Relaxed structures: ZrNi4Zn

In ZrNi4Zn, one Zr atom in 4 was replaced by Sc, Ti or Nb. All runs used one cell of 24 atoms, in which the atoms and the lattice relaxed.

Sc substituting for Zr in ZrNi4Zn (F-43m), 1 in 4, relaxed in PBEsol (VASP):
{"group": "P-43m", "cell": {"a": 6.678}, "sites": [["Ni", "4e", 0.376, 0.376, 0.376], ["Ni", "12i", 0.1245, 0.1245, 0.3764], ["Sc", "1a", 0, 0, 0], ["Zn", "4e", 0.2474, 0.2474, 0.7526], ["Zr", "3c", 0, 0.5, 0.5]]}
